Orthorhombic Fe5Co4Ni from first principles

The starting structure is that of CoFe (Pm-3m), with 1/5 of the Co replaced by Ni in one ordered arrangement.

Method
The geometry is from PBEsol (VASP, 450 eV cutoff) under symmetry constraints. Values from the machine-learned potential PET-OMat-S follow a separate relaxation.

Computing times, on virtual CPUs of a shared server
Method | k-points | One run
PBEsol (VASP) | 11×8×8 | 2.8 min on 12 CPUs
PET-OMat-S | n/a | under 1 s on 1 CPU
One run is the wall time to compute the 10-atom cell from scratch, at fixed geometry with those k-points, plus any analysis of its bands, orbitals and charges, which differs between methods.

The density of states is a broadened average over interpolated bands, and can be 20% or more from the value at the Fermi level itself. The spins were started parallel, and another order may lie lower. The k-mesh alone can make changes of about 3% in the density of states, so its trend here is hardly resolved.

Properties
Method | Formation energy (eV/atom) | Spin moment per atom (μB) | Volume per atom (Å³) | Density of states at E_F (states/eV per atom)
PBEsol | 0.003 | 2.12 | 10.96 | 0.98
PET-OMat-S | −0.028 | n/a | 11.48 | n/a

It has no band gap in PBEsol, and the states at the Fermi level are mainly Fe d and Co d.

Experiment
A sample of this composition has been made, with a cell that fits Im-3m (Pikula et al., 2011).

Stability
At 0 K, PET-OMat-S finds almost no stiffness against one strain.

Structure
The crystal is orthorhombic (Cmmm). Its primitive cell in extended XYZ format, in Å:
10
Lattice="0 0 -2.8283 0.7738 -3.8638 0 -9.2593 -3.8638 0" pbc="T T T"
Fe -5.018 -5.024 0
Fe -3.468 -2.704 0
Fe -1.167 -4.252 0
Fe 0.387 -1.932 0
Fe -7.319 -3.475 0
Co -5.401 -3.091 -1.414
Co -3.085 -4.637 -1.414
Co -1.523 -2.314 -1.414
Co -6.962 -5.413 -1.414
Ni 0 0 -1.414